Relaxed structures: V3Al

The amount of In in V3Al was varied, by putting it in place of one Al atom in cells of 32 and 16 atoms. In each cell the atoms and the lattice relaxed.

V3Al (Pm-3n), relaxed in N12 (VASP):
{"group": "Pm-3n", "cell": {"a": 4.737}, "sites": [["Al", "2a", 0, 0, 0], ["V", "6c", 0, 0.5, 0.25]]}

V3Al (Pm-3n), relaxed in r2SCAN+D3(BJ) (our DFT code):
{"group": "Pm-3n", "cell": {"a": 4.752}, "sites": [["Al", "2a", 0, 0, 0], ["V", "6c", 0, 0.5, 0.25]]}

V3Al (Pm-3n), relaxed in HSE03+SOC (our DFT code):
{"group": "Pm-3n", "cell": {"a": 4.763}, "sites": [["Al", "2a", 0, 0, 0], ["V", "6c", 0, 0.5, 0.25]]}

In substituting for Al in V3Al (Pm-3n), 12.5% In, relaxed in r2SCAN (our DFT code):
{"group": "Im-3", "cell": {"a": 9.609}, "sites": [["Al", "6b", 0, 0, 0.5], ["Al", "8c", 0.25, 0.25, 0.25], ["In", "2a", 0, 0, 0], ["V", "24g", 0, 0.1257, 0.2611], ["V", "24g", 0, 0.374, 0.2485]]}

In substituting for Al in V3Al (Pm-3n), 12.5% In, relaxed in PBEsol (our DFT code):
{"group": "Im-3", "cell": {"a": 9.545}, "sites": [["Al", "6b", 0, 0, 0.5], ["Al", "8c", 0.25, 0.25, 0.25], ["In", "2a", 0, 0, 0], ["V", "24g", 0, 0.1265, 0.2599], ["V", "24g", 0, 0.3728, 0.249]]}

In substituting for Al in V3Al (Pm-3n), 12.5% In, relaxed in N12 (VASP):
{"group": "Im-3", "cell": {"a": 9.516}, "sites": [["Al", "6b", 0, 0, 0.5], ["Al", "8c", 0.25, 0.25, 0.25], ["In", "2a", 0, 0, 0], ["V", "24g", 0, 0.127, 0.2557], ["V", "24g", 0, 0.3748, 0.2495]]}

In substituting for Al in V3Al (Pm-3n), 12.5% In, relaxed in r2SCAN+D3(BJ) (our DFT code):
{"group": "Im-3", "cell": {"a": 9.547}, "sites": [["Al", "6b", 0, 0, 0.5], ["Al", "8c", 0.25, 0.25, 0.25], ["In", "2a", 0, 0, 0], ["V", "24g", 0, 0.1258, 0.2607], ["V", "24g", 0, 0.3739, 0.2486]]}

In substituting for Al in V3Al (Pm-3n), 12.5% In, relaxed in HSE06 (our DFT code):
{"group": "Im-3", "cell": {"a": 9.57}, "sites": [["Al", "6b", 0, 0, 0.5], ["Al", "8c", 0.25, 0.25, 0.25], ["In", "2a", 0, 0, 0], ["V", "24g", 0, 0.1244, 0.2649], ["V", "24g", 0, 0.3737, 0.2463]]}

In substituting for Al in V3Al (Pm-3n), 12.5% In, relaxed in HSE03+SOC (our DFT code):
{"group": "Im-3", "cell": {"a": 9.575}, "sites": [["Al", "6b", 0, 0, 0.5], ["Al", "8c", 0.25, 0.25, 0.25], ["In", "2a", 0, 0, 0], ["V", "24g", 0, 0.1245, 0.2642], ["V", "24g", 0, 0.3738, 0.2468]]}

In substituting for Al in V3Al (Pm-3n), 25% In, relaxed in r2SCAN (our DFT code):
{"group": "Fm-3", "cell": {"a": 9.655}, "sites": [["Al", "4b", 0, 0, 0.5], ["Al", "8c", 0.25, 0.25, 0.25], ["In", "4a", 0, 0, 0], ["V", "48h", 0, 0.1268, 0.2607]]}

In substituting for Al in V3Al (Pm-3n), 25% In, relaxed in PBEsol (our DFT code):
{"group": "Fm-3", "cell": {"a": 9.587}, "sites": [["Al", "4b", 0, 0, 0.5], ["Al", "8c", 0.25, 0.25, 0.25], ["In", "4a", 0, 0, 0], ["V", "48h", 0, 0.1287, 0.2598]]}

In substituting for Al in V3Al (Pm-3n), 25% In, relaxed in N12 (VASP):
{"group": "Fm-3", "cell": {"a": 9.559}, "sites": [["Al", "4b", 0, 0, 0.5], ["Al", "8c", 0.25, 0.25, 0.25], ["In", "4a", 0, 0, 0], ["V", "48h", 0, 0.1278, 0.2552]]}

In substituting for Al in V3Al (Pm-3n), 25% In, relaxed in r2SCAN+D3(BJ) (our DFT code):
{"group": "Fm-3", "cell": {"a": 9.592}, "sites": [["Al", "4b", 0, 0, 0.5], ["Al", "8c", 0.25, 0.25, 0.25], ["In", "4a", 0, 0, 0], ["V", "48h", 0, 0.1272, 0.2602]]}

In substituting for Al in V3Al (Pm-3n), 25% In, relaxed in HSE06 (our DFT code):
{"group": "Fm-3", "cell": {"a": 9.625}, "sites": [["Al", "4b", 0, 0, 0.5], ["Al", "8c", 0.25, 0.25, 0.25], ["In", "4a", 0, 0, 0], ["V", "48h", 0, 0.1259, 0.2631]]}

In substituting for Al in V3Al (Pm-3n), 25% In, relaxed in HSE03+SOC (our DFT code):
{"group": "Fm-3", "cell": {"a": 9.627}, "sites": [["Al", "4b", 0, 0, 0.5], ["Al", "8c", 0.25, 0.25, 0.25], ["In", "4a", 0, 0, 0], ["V", "48h", 0, 0.1259, 0.2628]]}
